Crystal record: Dy7Mn4HgGe12 (P4/m)

The starting structure is that of Dy7Co4InGe12 (P4/m), with Co replaced by Mn, and In replaced by Hg.

Method
VASP relaxed the atoms and the lattice in PBE, with PBE PAW potentials (Mn_pv, Ge_d, Dy_3, Hg), a 520 eV cutoff, Gaussian smearing of 0.1 eV and 3×3×6 k-points along the computed cell's own vectors. The spins are collinear and spin–orbit coupling is left out, so no moment has an orbital part. An atom's moment is the part within a sphere round it, so the atoms' moments needn't add up to the cell's. In a test, such moments on V to Ni lay typically 0.2 to 0.4 μB from measured ordered moments. In a test, a search of spin orders like the one below ended with antiparallel spins for three in four known antiferromagnets, and with parallel ones for seven in eight ferromagnets.

Computing times, on virtual CPUs of a shared server
Method | k-points | Work | Runs | Total CPU time
PBE (VASP) | 3×3×6 | 1 cell of 24 atoms, relaxed | 4 | 7.3 h
A total includes any relaxation, mostly from another method's geometry, and further runs for band edges, spin states, other properties or references, whose cells and meshes can differ.

The 4f electrons of Dy are frozen in the core, as in Dy³⁺, so no computed moment includes theirs. By Hund's rules the free ion has 10 μB, from spin and orbit together, and a crystal's field can lower that. The PBE formation energy is against the pure elements, each relaxed by the same method, and has no fitted corrections. In a test on known compounds, such values lay typically 0.05 eV per atom from measured enthalpies, and over 0.18 in one case of ten. It doesn't show whether the crystal is stable against other compounds.

Structure
The crystal is tetragonal, P4/m (No. 83), with a = 10.564 Å, c = 4.214 Å. These and the sites are of the conventional cell, and the computed one has 24 atoms.

Element | Site | Position | Spin moment in PBE, without the 4f electrons of Dy (μB)
Mn | 4j | 0.1170, 0.2799, 0 | 1.88
Ge | 4j | 0.2866, 0.1142, 0 | −0.03
Ge | 4j | 0.2133, 0.4855, 0 | −0.04
Ge | 4k | 0.0719, 0.1916, 1/2 | −0.04
Dy | 4k | 0.3298, 0.3238, 1/2 | 0.04
Dy | 2f | 0, 1/2, 1/2 | 0.00
Dy | 1a | 0, 0, 0 | −0.08
Hg | 1c | 1/2, 1/2, 0 | 0.00

Results
Net spin moment of the 24-atom cell, without the 4f electrons of Dy: PBE gives 7.58 μB
Formation energy: PBE gives −0.560 eV/atom
Volume: PBE gives 19.60 Å³ per atom

In PBE the state given has parallel spins, and no gap or one of under 0.1 eV. Its spins started with sizes of 4 μB on Mn. The crystal was first relaxed from a start with parallel spins, and two other patterns of signs were then tried at that geometry. The first state is the one given. The nearest other had antiparallel spins that don't cancel, with a net moment of 3.81 μB for this cell, and lay 30 meV per atom of Mn above it. An order that wasn't tried may lie lower. The relaxation kept the symmetry of the atoms and their starting spins. Any distortions of under 0.02 Å were then averaged out.